Relaxed structures: CrN

In CrN, one N atom in 16 was replaced by C or O. All runs used one cell of 32 atoms, in which the atoms and the lattice relaxed.

C substituting for N in CrN (I4/mmm), 1 in 16, spin-polarized, relaxed in PBEsol (VASP):
{"group": "I4/mmm", "cell": {"a": 8.141, "c": 8.125}, "sites": [["C", "2a", 0, 0, 0], ["Cr", "4d", 0, 0.5, 0.25], ["Cr", "4e", 0, 0, 0.257], ["Cr", "8f", 0.25, 0.25, 0.25], ["Cr", "8i", 0, 0.2381, 0], ["Cr", "8j", 0, 0.2549, 0.5], ["N", "2b", 0, 0, 0.5], ["N", "4c", 0, 0.5, 0], ["N", "8h", 0.2498, 0.2498, 0.5], ["N", "16n", 0, 0.2503, 0.2492]]}

O substituting for N in CrN (I4/mmm), 1 in 16, spin-polarized, relaxed in PBEsol (VASP):
{"group": "I4/mmm", "cell": {"a": 8.173, "c": 8.135}, "sites": [["Cr", "4d", 0, 0.5, 0.25], ["Cr", "4e", 0, 0, 0.2596], ["Cr", "8f", 0.25, 0.25, 0.25], ["Cr", "8i", 0, 0.259, 0], ["Cr", "8j", 0, 0.2492, 0.5], ["N", "2b", 0, 0, 0.5], ["N", "4c", 0, 0.5, 0], ["N", "8h", 0.2493, 0.2493, 0], ["N", "16n", 0, 0.249, 0.2492], ["O", "2a", 0, 0, 0]]}
